Relaxed structures: Sr2N

The amount of B in Sr2N was varied, by putting it in place of one N atom in cells of 36, 21 and 12 atoms. In each cell the atoms and the lattice relaxed.

Sr2N (R-3m), relaxed in r2SCAN+D4 (VASP):
{"group": "R-3m", "cell": {"a": 3.832, "c": 20.962}, "sites": [["N", "3a", 0, 0, 0], ["Sr", "6c", 0, 0, 0.2682]]}

Sr2N (R-3m), relaxed in PBE+D3 (CP2K):
{"group": "R-3m", "cell": {"a": 3.844, "c": 20.798}, "sites": [["N", "3a", 0, 0, 0], ["Sr", "6c", 0, 0, 0.267]]}

B substituting for N in Sr2N (R-3m), 8.33% B, relaxed in PBEsol (VASP):
{"group": "C2/m", "cell": {"a": 17.669, "b": 11.512, "c": 13.284, "beta": 128.72}, "sites": [["B", "2a", 0, 0, 0], ["N", "2c", 0, 0, 0.5], ["N", "4g", 0, 0.3378, 0], ["N", "4h", 0, 0.3363, 0.5], ["N", "4i", 0.0027, 0.5, 0.7521], ["N", "8j", 0.0001, 0.17, 0.2561], ["Sr", "4i", 0.0976, 0.5, 0.1646], ["Sr", "4i", 0.0987, 0, 0.4157], ["Sr", "4i", 0.0994, 0.5, 0.6665], ["Sr", "4i", 0.1017, 0, 0.9051], ["Sr", "8j", 0.0974, 0.3351, 0.4155], ["Sr", "8j", 0.0981, 0.1679, 0.6629], ["Sr", "8j", 0.0988, 0.3324, 0.916], ["Sr", "8j", 0.1014, 0.1775, 0.1736]]}

B substituting for N in Sr2N (R-3m), 8.33% B, relaxed in PBE+D3 (CP2K):
{"group": "C2/m", "cell": {"a": 17.82, "b": 11.652, "c": 13.452, "beta": 128.96}, "sites": [["B", "2a", 0, 0, 0], ["N", "2c", 0, 0, 0.5], ["N", "4g", 0, 0.3373, 0], ["N", "4h", 0, 0.3361, 0.5], ["N", "4i", 0.0026, 0.5, 0.7522], ["N", "8j", 0.0002, 0.1697, 0.2557], ["Sr", "4i", 0.0984, 0.5, 0.1651], ["Sr", "4i", 0.0999, 0, 0.4169], ["Sr", "4i", 0.1002, 0.5, 0.6673], ["Sr", "4i", 0.1023, 0, 0.9058], ["Sr", "8j", 0.0981, 0.3351, 0.4162], ["Sr", "8j", 0.0988, 0.1678, 0.6637], ["Sr", "8j", 0.0997, 0.3324, 0.9169], ["Sr", "8j", 0.1025, 0.1775, 0.1747]]}

B substituting for N in Sr2N (R-3m), 14.3% B, relaxed in PBEsol (VASP):
{"group": "R-3", "cell": {"a": 10.221, "c": 20.688}, "sites": [["B", "3a", 0, 0, 0], ["N", "18f", 0.0409, 0.2307, 0.6674], ["Sr", "6c", 0, 0, 0.2672], ["Sr", "18f", 0.0433, 0.2351, 0.3982], ["Sr", "18f", 0.0512, 0.2547, 0.9328]]}

B substituting for N in Sr2N (R-3m), 14.3% B, relaxed in PBE+D3 (CP2K):
{"group": "R-3", "cell": {"a": 10.349, "c": 20.761}, "sites": [["B", "3a", 0, 0, 0], ["N", "18f", 0.0415, 0.2314, 0.6676], ["Sr", "6c", 0, 0, 0.2665], ["Sr", "18f", 0.0431, 0.235, 0.3988], ["Sr", "18f", 0.0509, 0.2545, 0.932]]}

B substituting for N in Sr2N (R-3m), 25% B, relaxed in PBEsol (VASP) (doubtful):
{"group": "R-3m", "cell": {"a": 7.865, "c": 20.498}, "sites": [["B", "3a", 0, 0, 0], ["N", "9e", 0, 0.5, 0], ["Sr", "6c", 0, 0, 0.2674], ["Sr", "18h", 0.0177, 0.5088, 0.2669]]}

B substituting for N in Sr2N (R-3m), 25% B, relaxed in PBE (Quantum ESPRESSO):
{"group": "R-3m", "cell": {"a": 7.971, "c": 20.779}, "sites": [["B", "3a", 0, 0, 0], ["N", "9e", 0, 0.5, 0], ["Sr", "6c", 0, 0, 0.2677], ["Sr", "18h", 0.0173, 0.5086, 0.2674]]}

B substituting for N in Sr2N (R-3m), 25% B, relaxed in r2SCAN+D4 (VASP):
{"group": "R-3m", "cell": {"a": 7.957, "c": 20.712}, "sites": [["B", "3a", 0, 0, 0], ["N", "9e", 0, 0.5, 0], ["Sr", "6c", 0, 0, 0.2676], ["Sr", "18h", 0.0187, 0.5093, 0.2677]]}

B substituting for N in Sr2N (R-3m), 25% B, relaxed in PBE+D3 (CP2K):
{"group": "R-3m", "cell": {"a": 7.96, "c": 20.613}, "sites": [["B", "3a", 0, 0, 0], ["N", "9e", 0, 0.5, 0], ["Sr", "6c", 0, 0, 0.2666], ["Sr", "18h", 0.0172, 0.5086, 0.2662]]}
